Relaxed structures: FeSi

Films of FeSi with (001) faces were cut to different thicknesses. Each has the bulk's composition, and bare surfaces. The in-plane lattice was held at the bulk's, and all atoms relaxed.

The (001) surface of FeSi (P213), 4.4 Å film, spin-polarized, relaxed in r2SCAN (VASP):
8
Lattice="4.4046 0 0 0 4.4046 0 0 0 16.1953" pbc="T T F"
Si 1.63 3.795 6.516
Fe 3.861 2.797 6.57
Si 3.752 0.615 7.222
Fe 1.57 1.602 7.456
Fe 0.632 3.804 8.739
Si 2.854 2.817 8.973
Fe 2.746 0.595 9.626
Si 0.573 1.592 9.679

The (001) surface of FeSi (P213), 4.4 Å film, spin-polarized, relaxed in PBEsol (VASP) (doubtful):
8
Lattice="4.406 0 0 0 4.406 0 0 0 16.1953" pbc="T T F"
Si 1.675 3.735 6.641
Fe 3.878 2.85 6.693
Si 3.788 0.66 7.199
Fe 1.619 1.567 7.47
Fe 0.584 3.77 8.726
Si 2.821 2.863 8.996
Fe 2.731 0.647 9.502
Si 0.528 1.532 9.554

The (001) surface of FeSi (P213), 6.6 Å film, spin-polarized, relaxed in r2SCAN (VASP):
12
Lattice="4.4046 0 0 0 4.4046 0 0 0 18.3984" pbc="T T F"
Fe 3.853 2.815 6.514
Si 1.62 3.827 6.493
Si 3.696 0.64 7.25
Fe 1.539 1.632 7.425
Fe 0.578 3.793 8.694
Si 2.824 2.885 8.815
Si 0.622 1.52 9.583
Fe 2.781 0.612 9.704
Fe 3.742 2.772 10.973
Si 1.494 3.764 11.149
Si 3.823 0.578 11.905
Fe 1.651 1.589 11.884

The (001) surface of FeSi (P213), 6.6 Å film, spin-polarized, relaxed in PBEsol (VASP) (doubtful):
12
Lattice="4.406 0 0 0 4.406 0 0 0 18.3984" pbc="T T F"
Si 1.651 3.715 6.64
Fe 3.847 2.849 6.707
Si 3.697 0.665 7.263
Fe 1.561 1.544 7.479
Fe 0.561 3.8 8.72
Si 2.798 2.885 8.853
Si 0.595 1.521 9.545
Fe 2.764 0.606 9.679
Fe 3.764 2.862 10.92
Si 1.494 3.741 11.135
Fe 1.644 1.557 11.691
Si 3.854 0.691 11.759

The (001) surface of FeSi (P213), 8.8 Å film, spin-polarized, relaxed in r2SCAN (VASP):
16
Lattice="4.4046 0 0 0 4.4046 0 0 0 20.6014" pbc="T T F"
Fe 3.89 2.813 6.509
Si 1.664 3.82 6.489
Si 3.704 0.643 7.275
Fe 1.55 1.624 7.418
Fe 0.606 3.772 8.67
Si 2.865 2.85 8.821
Si 0.671 1.502 9.602
Fe 2.808 0.594 9.655
Fe 3.799 2.796 10.946
Si 1.532 3.704 11
Si 3.742 0.647 11.78
Fe 1.597 1.57 11.931
Fe 0.652 3.827 13.183
Si 2.903 2.846 13.326
Fe 2.717 0.611 14.092
Si 0.538 1.618 14.113

The (001) surface of FeSi (P213), 8.8 Å film, spin-polarized, relaxed in PBEsol (VASP) (doubtful):
16
Lattice="4.406 0 0 0 4.406 0 0 0 20.6014" pbc="T T F"
Si 1.674 3.722 6.632
Fe 3.872 2.858 6.698
Si 3.717 0.674 7.273
Fe 1.583 1.548 7.476
Fe 0.588 3.804 8.725
Si 2.837 2.891 8.833
Si 0.681 1.515 9.577
Fe 2.804 0.612 9.697
Fe 3.805 2.815 10.904
Si 1.522 3.718 11.024
Si 3.772 0.688 11.768
Fe 1.615 1.601 11.876
Fe 0.62 3.751 13.126
Si 2.892 2.877 13.329
Fe 2.737 0.655 13.903
Si 0.529 1.519 13.97
